Relaxed structures: TiFe

Hydrostatic pressure was applied to TiFe. The atoms and the lattice relaxed at each pressure.

TiFe (Pm-3m), relaxed in PBE (Quantum ESPRESSO):
{"group": "Pm-3m", "cell": {"a": 2.954}, "sites": [["Fe", "1b", 0.5, 0.5, 0.5], ["Ti", "1a", 0, 0, 0]]}

TiFe (Pm-3m), relaxed in PW91 (VASP):
{"group": "Pm-3m", "cell": {"a": 2.95}, "sites": [["Fe", "1b", 0.5, 0.5, 0.5], ["Ti", "1a", 0, 0, 0]]}

TiFe (Pm-3m), relaxed in LAK (VASP):
{"group": "Pm-3m", "cell": {"a": 2.986}, "sites": [["Fe", "1b", 0.5, 0.5, 0.5], ["Ti", "1a", 0, 0, 0]]}

TiFe (Pm-3m), at 2 GPa, relaxed in PBE (Quantum ESPRESSO):
{"group": "Pm-3m", "cell": {"a": 2.944}, "sites": [["Fe", "1b", 0.5, 0.5, 0.5], ["Ti", "1a", 0, 0, 0]]}

TiFe (Pm-3m), at 2 GPa, relaxed in PW91 (VASP):
{"group": "Pm-3m", "cell": {"a": 2.94}, "sites": [["Fe", "1b", 0.5, 0.5, 0.5], ["Ti", "1a", 0, 0, 0]]}

TiFe (Pm-3m), at 4 GPa, relaxed in PBE (Quantum ESPRESSO):
{"group": "Pm-3m", "cell": {"a": 2.934}, "sites": [["Fe", "1b", 0.5, 0.5, 0.5], ["Ti", "1a", 0, 0, 0]]}

TiFe (Pm-3m), at 4 GPa, relaxed in PW91 (VASP):
{"group": "Pm-3m", "cell": {"a": 2.931}, "sites": [["Fe", "1b", 0.5, 0.5, 0.5], ["Ti", "1a", 0, 0, 0]]}

TiFe (Pm-3m), at 8 GPa, relaxed in PBE (Quantum ESPRESSO):
{"group": "Pm-3m", "cell": {"a": 2.916}, "sites": [["Fe", "1b", 0.5, 0.5, 0.5], ["Ti", "1a", 0, 0, 0]]}

TiFe (Pm-3m), at 8 GPa, relaxed in PW91 (VASP):
{"group": "Pm-3m", "cell": {"a": 2.913}, "sites": [["Fe", "1b", 0.5, 0.5, 0.5], ["Ti", "1a", 0, 0, 0]]}

TiFe (Pm-3m), at 8 GPa, relaxed in LAK (VASP):
{"group": "Pm-3m", "cell": {"a": 2.954}, "sites": [["Fe", "1b", 0.5, 0.5, 0.5], ["Ti", "1a", 0, 0, 0]]}
